Computed properties of AgAu3In8 (P422)

AgAu3In8 was modelled from AgIn2 (I4/mcm) by replacing 75% of the Ag by Au in an ordered pattern.

The geometry is from PBEsol (420 eV cutoff) under symmetry constraints. Values from the hybrid HSE06 and the machine-learned potential PET-OMat-S follow a separate relaxation.

Computing times, on virtual CPUs of a shared AMD EPYC server
Method | k-points | One run
PBEsol | 5×4×4 | 44 s on 1 CPU
r2SCAN | 5×4×4 | 44 s on 1 CPU
HSE03 | 5×4×4 | 65 s on 6 CPUs
HSE06 | 5×4×4 | 80 s on 6 CPUs
PET-OMat-S | n/a | under 1 s on 1 CPU
One run is the wall time to compute the 12-atom cell from scratch, at fixed geometry with those k-points, plus any analysis of its bands, orbitals and charges, which differs between methods.

PBEsol: This metal's shear constants change too much with the k-mesh or smearing to give. HSE06 tends to make a metal's bands too wide and its moments too large, so a GGA is often nearer to measurement. The density of states is a broadened average over interpolated bands, and can be 20% or more from the value at the Fermi level itself.

data_AgAu3In8
_symmetry_space_group_name_H-M 'P422'
_symmetry_Int_Tables_number 89
_cell_length_a 6.752
_cell_length_b 6.752
_cell_length_c 5.705
_cell_angle_alpha 90
_cell_angle_beta 90
_cell_angle_gamma 90
loop_
_atom_site_label
_atom_site_fract_x
_atom_site_fract_y
_atom_site_fract_z
Au1 0 0 0
Au2 0.5 0.5 0.5
Au3 0 0 0.5
Ag1 0.5 0.5 0
In1 0.1537 0.3459 0.251

Property | PBEsol | HSE06 | PET-OMat-S
Formation energy (eV/atom) | −0.154 | −0.159 | −0.136
Volume per atom (Å³) | 21.67 | 22.38 | 23.39
Bulk modulus (GPa) | 75 | 66 | 56
Density of states within 0.4 eV of E_F (states/eV per atom) | 0.34 | 0.29 | n/a

It has no band gap in PBEsol, and the states at the Fermi level are mainly In p. It has none in HSE03 or HSE06 either. With 7×6×6 k-points in place of 5×4×4, PBEsol gives a density of states within 0.4 eV of E_F of 0.37 states/eV per atom.

At 0 K, PBEsol finds no imaginary vibration at the zone centre. Its PBEsol energy of mixing from AgIn2 and AuIn2 in the I4/mcm structure is −4 meV/atom.